Relaxed structures: Sn4ZnSe5

Hydrostatic pressure was applied to Sn4ZnSe5. The atoms and the lattice relaxed at each pressure.

Sn4ZnSe5 (I4/mmm), at 1.5 GPa, relaxed in PBEsol (VASP):
{"group": "I4/mmm", "cell": {"a": 4.128, "c": 28.668}, "sites": [["Se", "2b", 0, 0, 0.5], ["Se", "4e", 0, 0, 0.0889], ["Se", "4e", 0, 0, 0.2993], ["Sn", "4e", 0, 0, 0.1991], ["Sn", "4e", 0, 0, 0.4046], ["Zn", "2a", 0, 0, 0]]}

Sn4ZnSe5 (I4/mmm), at 3 GPa, relaxed in PBEsol (VASP):
{"group": "I4/mmm", "cell": {"a": 4.093, "c": 28.445}, "sites": [["Se", "2b", 0, 0, 0.5], ["Se", "4e", 0, 0, 0.0897], ["Se", "4e", 0, 0, 0.2995], ["Sn", "4e", 0, 0, 0.1987], ["Sn", "4e", 0, 0, 0.404], ["Zn", "2a", 0, 0, 0]]}

Sn4ZnSe5 (I4/mmm), at 6 GPa, relaxed in PBEsol (VASP):
{"group": "I4/mmm", "cell": {"a": 4.034, "c": 28.086}, "sites": [["Se", "2b", 0, 0, 0.5], ["Se", "4e", 0, 0, 0.0906], ["Se", "4e", 0, 0, 0.2998], ["Sn", "4e", 0, 0, 0.1981], ["Sn", "4e", 0, 0, 0.4034], ["Zn", "2a", 0, 0, 0]]}
